Relaxed structures: TaSe2

A second layer was laid on a sheet of TaSe2, in different stackings. The atoms and the in-plane lattice relaxed, and the threefold axis kept the layers from sliding.

A sheet of TaSe2, relaxed in r2SCAN+D3(BJ) (our DFT code):
3
Lattice="3.495 0 0 -1.7475 3.0268 0 0 0 16.3431" pbc="T T F"
Se 1.748 1.009 6.543
Ta 0 0 8.172
Se 0 2.018 9.8

A sheet of TaSe2, relaxed in rVV10 (VASP):
3
Lattice="3.5439 0 0 -1.772 3.0691 0 0 0 16.3431" pbc="T T F"
Se 1.772 1.023 6.505
Ta 0 0 8.172
Se 0 2.046 9.838

A sheet of TaSe2, two layers, parallel, Se over Se, relaxed in r2SCAN+D3(BJ) (our DFT code):
6
Lattice="3.4872 0 0 -1.7436 3.02 0 0 0 23.3517" pbc="T T F"
Se 0 0 6.613
Ta 0 2.013 8.249
Se 1.744 1.007 9.877
Se 1.744 1.007 13.474
Ta 0 0 15.103
Se 0 2.013 16.738

A sheet of TaSe2, two layers, parallel, Se over Se, relaxed in rVV10 (VASP):
6
Lattice="3.5362 0 0 -1.7681 3.0625 0 0 0 23.3517" pbc="T T F"
Se 0 0 6.566
Ta 0 2.042 8.242
Se 1.768 1.021 9.91
Se 1.768 1.021 13.441
Ta 0 0 15.11
Se 0 2.042 16.785

A sheet of TaSe2, two layers, parallel, Se over Ta, relaxed in r2SCAN+D3(BJ) (our DFT code):
6
Lattice="3.4869 0 0 -1.7434 3.0197 0 0 0 22.6517" pbc="T T F"
Se 0 0 6.487
Ta 0 2.013 8.122
Se 1.743 1.007 9.751
Se 0 2.013 12.901
Ta 1.743 1.007 14.53
Se 0 0 16.165

A sheet of TaSe2, two layers, parallel, Se over Ta, relaxed in rVV10 (VASP):
6
Lattice="3.5379 0 0 -1.769 3.0639 0 0 0 22.6517" pbc="T T F"
Se 0 0 6.412
Ta 0 2.043 8.086
Se 1.769 1.021 9.755
Se 0 2.043 12.897
Ta 1.769 1.021 14.566
Se 0 0 16.24

A sheet of TaSe2, two layers, parallel, Se over a deeper Se, relaxed in r2SCAN+D3(BJ) (our DFT code):
6
Lattice="3.4882 0 0 -1.7441 3.0209 0 0 0 22.6517" pbc="T T F"
Se 0 0 6.553
Ta 0 2.014 8.189
Se 1.744 1.007 9.816
Se 0 0 12.836
Ta 0 2.014 14.463
Se 1.744 1.007 16.098

A sheet of TaSe2, two layers, parallel, Se over a deeper Se, relaxed in rVV10 (VASP):
6
Lattice="3.5401 0 0 -1.77 3.0658 0 0 0 22.6517" pbc="T T F"
Se 0 0 6.48
Ta 0 2.044 8.154
Se 1.77 1.022 9.82
Se 0 0 12.831
Ta 0 2.044 14.497
Se 1.77 1.022 16.172

A sheet of TaSe2, two layers, turned 180°, Se over Se, relaxed in r2SCAN+D3(BJ) (our DFT code):
6
Lattice="3.4872 0 0 -1.7436 3.02 0 0 0 23.3517" pbc="T T F"
Se 0 0 6.614
Ta 0 2.013 8.25
Se 1.744 1.007 9.878
Se 1.744 1.007 13.473
Ta 0 2.013 15.102
Se 0 0 16.737

A sheet of TaSe2, two layers, turned 180°, Se over Se, relaxed in rVV10 (VASP):
6
Lattice="3.5364 0 0 -1.7682 3.0626 0 0 0 23.3517" pbc="T T F"
Se 0 0 6.566
Ta 0 2.042 8.242
Se 1.768 1.021 9.91
Se 1.768 1.021 13.442
Ta 0 2.042 15.11
Se 0 0 16.786
